Relaxed structures: CoAgAl

In CoAgAl, one Ag atom in 9 was replaced by Li, Cd or Pb. All runs used one cell of 27 atoms, in which the atoms and the lattice relaxed.

Li substituting for Ag in CoAgAl (P3m1), 1 in 9, spin-polarized, relaxed in PBEsol (VASP):
{"group": "R3m", "cell": {"a": 8.248, "c": 18.884}, "sites": [["Ag", "3a", 0, 0, 0.3309], ["Ag", "3a", 0, 0, 0.6668], ["Ag", "18c", 0.0051, 0.3381, 0.666], ["Al", "9b", 0.1095, 0.2191, 0.4511], ["Al", "9b", 0.1108, 0.2215, 0.787], ["Al", "9b", 0.111, 0.222, 0.1216], ["Co", "9b", 0.214, 0.428, 0.5473], ["Co", "9b", 0.2183, 0.1091, 0.5497], ["Co", "9b", 0.2192, 0.4385, 0.8837], ["Li", "3a", 0, 0, 0.985]]}

Cd substituting for Ag in CoAgAl (P3m1), 1 in 9, spin-polarized, relaxed in PBEsol (VASP):
{"group": "R3m", "cell": {"a": 8.32, "c": 18.948}, "sites": [["Ag", "3a", 0, 0, 0.3302], ["Ag", "3a", 0, 0, 0.6697], ["Ag", "18c", 0.0002, 0.3341, 0.3328], ["Al", "9b", 0.1088, 0.2176, 0.4482], ["Al", "9b", 0.1091, 0.5545, 0.7898], ["Al", "9b", 0.1105, 0.221, 0.7904], ["Cd", "3a", 0, 0, 0.9802], ["Co", "9b", 0.2045, 0.409, 0.5465], ["Co", "9b", 0.211, 0.1055, 0.5491], ["Co", "9b", 0.222, 0.111, 0.217]]}

Pb substituting for Ag in CoAgAl (P3m1), 1 in 9, spin-polarized, relaxed in PBEsol (VASP):
{"group": "R3m", "cell": {"a": 8.372, "c": 19.041}, "sites": [["Ag", "3a", 0, 0, 0.3303], ["Ag", "3a", 0, 0, 0.6717], ["Ag", "18c", 0.0036, 0.3345, 0.333], ["Al", "9b", 0.1058, 0.5529, 0.7915], ["Al", "9b", 0.1081, 0.2161, 0.4475], ["Al", "9b", 0.1107, 0.5554, 0.4579], ["Co", "9b", 0.2023, 0.4047, 0.5455], ["Co", "9b", 0.2049, 0.1025, 0.5494], ["Co", "9b", 0.2175, 0.1087, 0.2169], ["Pb", "3a", 0, 0, 0.974]]}
